Computed properties of Ga2AlB2Sb5 (R3m)

Ga2AlB2Sb5 was built from Ga2AlB2As5 (R3m; itself made from GaAs by substitution) by rearranging the Al and Ga atoms into a pattern of space group R3m, then replacing As by Sb.

How was it computed?
Structure relaxed by r2SCAN in the program VASP. Relaxed separately: PBEsol (VASP) and the machine-learned potential PET-MAD-S 1.6.

Computing times, on virtual CPUs of a shared Intel Xeon server
Method | k-points | One run
r2SCAN (VASP) | 6×6×6 | 5.3 min on 8 CPUs
PBEsol (VASP) | 6×6×6 | 3.4 min on 6 CPUs
TPSS (VASP) | 6×6×6 | 50 min on 6 CPUs
MGGAC (VASP) | 6×6×6 | 5.5 min on 6 CPUs
PET-MAD-S 1.6 | n/a | under 1 s on 1 CPU
One run is the wall time to compute the 20-atom cell from scratch, at fixed geometry with those k-points, plus any analysis of its bands, orbitals and charges, which differs between methods.

Where are the atoms?
The crystal is trigonal, R3m (No. 160, hexagonal axes), with a = 4.101 Å, c = 101.433 Å. Its sites are B 3a (0, 0, 0.8973), 3a (0, 0, 0.3979), 3a (0, 0, 0.2015), 3a (0, 0, 0.7021); Al 3a (0, 0, 0.3002), 3a (0, 0, 0.5971); Ga 3a (0, 0, 0.7997), 3a (0, 0, 0.0030), 3a (0, 0, 0.5023), 3a (0, 0, 0.0972); Sb 3a (0, 0, 0.9771), 3a (0, 0, 0.4764), 3a (0, 0, 0.2741), 3a (0, 0, 0.7738), 3a (0, 0, 0.5707), 3a (0, 0, 0.0712), 3a (0, 0, 0.8748), 3a (0, 0, 0.3754), 3a (0, 0, 0.1789), 3a (0, 0, 0.6795).

What does the calculation predict?
Method | Formation energy (eV/atom) | Volume per atom (Å³) | Bulk modulus (GPa)
r2SCAN | 0.151 | 24.62 | n/a
PBEsol | 0.241 | 24.27 | n/a
PET-MAD-S 1.6 | 0.126 | 24.44 | 63

It has no band gap in r2SCAN.

What is known of its stability?
At 0 K, PET-MAD-S 1.6 finds no imaginary vibration in a supercell of 80 atoms. In r2SCAN it is unstable against its elements.